Relaxed structures: InGa5Sb6

One point defect at a time was put into InGa5Sb6: Sb vacancy (site 2 of 6); Ga-on-Sb antisite (site 3 of 6). The perfect cell has 24 atoms. Its lattice was held, and the atoms relaxed.

InGa5Sb6 (P1), relaxed in PBEsol (our DFT code):
24
Lattice="0.0015 8.741 -0.0056 -2.5204 4.3655 7.1374 8.8399 2.1821 7.1443" pbc="T T T"
Sb -0.117 4.369 2.625
Sb -0.116 8.74 2.622
In 2.507 4.368 3.572
In 2.507 8.738 3.569
Sb 6.302 2.182 6.235
Sb 6.303 6.553 6.232
Sb -1.254 10.922 6.248
Sb -1.254 6.551 6.251
Sb 2.546 8.737 6.347
Sb 2.545 4.366 6.35
Ga 1.267 6.552 7.134
Ga 1.268 10.922 7.131
Ga 5.077 4.367 7.169
Ga 5.078 8.738 7.166
Sb 1.38 10.918 9.748
Sb 1.379 6.548 9.751
Sb 5.069 8.736 9.833
Sb 5.07 13.107 9.83
Ga 3.83 6.55 10.707
Ga 7.55 8.736 10.724
Ga 3.831 10.921 10.704
Ga 7.551 13.107 10.722
Ga 6.297 6.548 14.249
Ga 6.298 10.918 14.246

A neutral Sb vacancy (site 2 of 6) in InGa5Sb6 (P1), 24-atom cell, relaxed in PBEsol (our DFT code):
23
Lattice="0.0015 8.741 -0.0056 -2.5204 4.3655 7.1374 8.8399 2.1821 7.1443" pbc="T T T"
Sb 0.021 4.388 2.653
In 1.164 8.83 3.093
In 2.723 4.385 3.518
Ga -1.255 6.548 3.6
Ga -1.063 10.884 3.631
Sb 2.527 8.741 6.035
Sb 6.35 6.55 6.245
Sb -1.159 6.569 6.295
Sb -1.125 10.911 6.314
Sb 6.432 10.905 6.323
Sb 2.595 4.361 6.353
Ga -2.486 8.75 7.12
Ga 5.031 8.738 7.083
Ga 5.122 4.352 7.188
Ga 1.389 6.624 7.217
Ga 1.402 10.859 7.223
Ga -2.366 13.099 7.237
Sb 5.016 8.739 9.797
Sb 1.247 6.216 9.857
Sb 1.244 11.263 9.851
Sb 5.239 13.059 9.867
Ga 3.777 10.971 10.699
Ga 3.843 6.467 10.753

A neutral Sb vacancy (site 2 of 6) in InGa5Sb6 (P1), 24-atom cell, relaxed in r2SCAN (GPAW) (doubtful: this method may have relaxed the cell to another structure than the given one):
23
Lattice="0.009 8.7591 0.0045 -2.5161 4.3806 7.1527 8.8572 2.2025 7.1631" pbc="T T T"
Ga 0.205 8.731 0.262
Sb 0.002 4.358 2.644
In 1.567 9.086 3.08
In 2.692 4.511 3.565
Ga -0.96 10.779 3.628
Sb 2.545 8.821 6.056
Sb -1.181 6.584 6.324
Sb 6.345 6.561 6.268
Sb -1.141 10.959 6.306
Sb 2.6 4.377 6.378
Sb 6.486 10.933 6.385
Ga 1.422 6.668 7.131
Ga -2.498 8.801 7.113
Ga 5.057 8.767 7.085
Ga 5.134 4.35 7.217
Ga 1.366 10.901 7.23
Sb 1.317 6.511 9.783
Sb 4.904 8.738 9.809
Sb 1.25 11.295 9.844
Sb 5.296 13.067 9.905
Ga 3.775 11.03 10.744
Ga 3.864 6.439 10.812
Ga 7.306 8.386 10.897

A neutral Ga-on-Sb antisite (site 3 of 6) in InGa5Sb6 (P1), 24-atom cell, relaxed in PBEsol (our DFT code):
24
Lattice="0.0015 8.741 -0.0056 -2.5204 4.3655 7.1374 8.8399 2.1821 7.1443" pbc="T T T"
Sb -0.09 4.372 2.627
Sb -0.085 8.741 2.641
In 2.557 4.369 3.567
In 2.484 8.736 3.789
Sb 6.29 6.571 6.234
Sb -1.257 10.931 6.245
Sb 6.288 10.903 6.245
Sb -1.243 6.55 6.256
Sb 2.526 4.365 6.36
Ga 2.584 8.74 6.484
Ga 1.313 6.65 7.039
Ga 1.296 10.817 7.023
Ga 5.071 4.368 7.149
Ga 4.948 8.731 7.114
Sb 1.38 6.501 9.715
Sb 1.381 10.965 9.704
Sb 5.057 4.368 9.824
Sb 5.077 8.733 9.801
Ga 3.828 6.562 10.715
Ga 7.553 8.735 10.728
Ga 3.828 10.906 10.7
Ga 7.543 13.11 10.712
Ga 6.291 10.917 14.238
Ga 6.292 6.553 14.254

A neutral Ga-on-Sb antisite (site 3 of 6) in InGa5Sb6 (P1), 24-atom cell, relaxed in r2SCAN (GPAW):
24
Lattice="0.009 8.7591 0.0045 -2.5161 4.3806 7.1527 8.8572 2.2025 7.1631" pbc="T T T"
Sb -0.091 4.381 2.636
Sb -0.081 8.762 2.655
In 2.556 4.384 3.58
In 2.5 8.762 3.782
Sb -1.237 6.569 6.27
Sb 6.31 6.596 6.257
Sb 6.31 10.939 6.272
Sb -1.244 10.958 6.267
Sb 2.542 4.384 6.372
Ga 2.6 8.769 6.486
Ga 1.324 6.667 7.066
Ga 4.965 8.761 7.142
Ga 1.312 10.857 7.059
Ga 5.088 4.39 7.17
Sb 1.395 6.539 9.745
Sb 1.398 10.99 9.743
Sb 5.073 4.392 9.849
Sb 5.094 8.768 9.834
Ga 3.848 6.591 10.744
Ga 3.851 10.946 10.736
Ga 7.567 13.155 10.75
Ga 7.574 8.771 10.757
Ga 6.314 6.587 14.288
Ga 6.317 10.961 14.278
